Hexagonal CaRh3Sn2 from first principles

The starting structure is a calculated one from the Alexandria database (agm005812982).

r2SCAN: meta-GGA DFT, gave the structure
HSE06: hybrid DFT, relaxed for itself

Computing times, on virtual CPUs of a shared AMD EPYC server
Method | k-points | One run
r2SCAN | 7×7×9 | 47 s on 1 CPU
r2SCAN (second run) | 7×7×9 | 39 s on 1 CPU
HSE06 | 6×6×7 | 45 s on 4 CPUs
PBEsol+DMFT (w2dynamics) | 10×8×8 | not given
One run is the wall time to compute the 6-atom cell from scratch, at fixed geometry with those k-points, plus any analysis of its bands, orbitals and charges, which differs between methods. DMFT's k-points and times are for primitive cells, which can have fewer atoms, and one run covers its bands and all the iterations of its loop.

The plasma energy is the unscreened one, from the bands' slopes on the Fermi surface, which was sampled on a fine grid of its own, and not on the k-mesh. It is not the plasmon's energy, which is shifted by transitions between bands. Among metals that have been measured, Drude fits to optical data mostly come within 10% of such values for simple and noble metals. They are up to about 40% lower for transition metals and their compounds, and lower still for strongly correlated ones. The mean over directions is a root mean square, and can be far from the value in any one direction: here the values in the basal plane and along c differ by a factor of up to 2.4. The product ρλ of resistivity and mean free path follows from the Fermi surface alone, which was sampled on a fine grid of its own, and not on the k-mesh. It assumes one mean free path λ for all electrons, and gives neither ρ nor λ by itself. The smaller it is, the less resistivity a thin film's or wire's surfaces add. As a guide to real films it is rough: among metals that have been measured, fits to resistivity against thickness match it for some, and are larger for most, at times tenfold. The mean over directions is a harmonic one, and can be far from the value in any one direction: here the values in the basal plane and along c differ by a factor of up to 4.6. HSE06 tends to make a metal's bands too wide and its moments too large, so a GGA is often nearer to measurement.

Hexagonal, P6mm (No. 183), with a = 5.791 Å, c = 4.116 Å
Ca 1a (0, 0, 0.997)
Rh 3c (0, 1/2, 0.200)
Sn 2b (1/3, 2/3, 0.697)

Property | Method and value
Formation energy (eV/atom) | r2SCAN gives −0.606, HSE06 gives −0.752
Volume per atom (Å³) | r2SCAN gives 19.92, HSE06 gives 19.81
Drude plasma energy (mean over directions), in eV | r2SCAN gives 5.18
Resistivity times mean free path, ρλ (mean over directions), in 10⁻¹⁶ Ω m² | r2SCAN gives 12.6

It has no band gap in r2SCAN. It has none in HSE06 either. Dynamical mean-field theory (PBEsol+DMFT in w2dynamics; U = 4.5 eV and J = 0.67 eV on Rh d) describes the paramagnet at 600 K. Such results depend on U and J. The paramagnet is a Fermi liquid. It has a mass enhancement of 1.1 and no large unscreened d moment.

At 0 K, PBEsol in a DFT program finds an imaginary vibration in a supercell of 324 atoms, which may only come from too few k-points.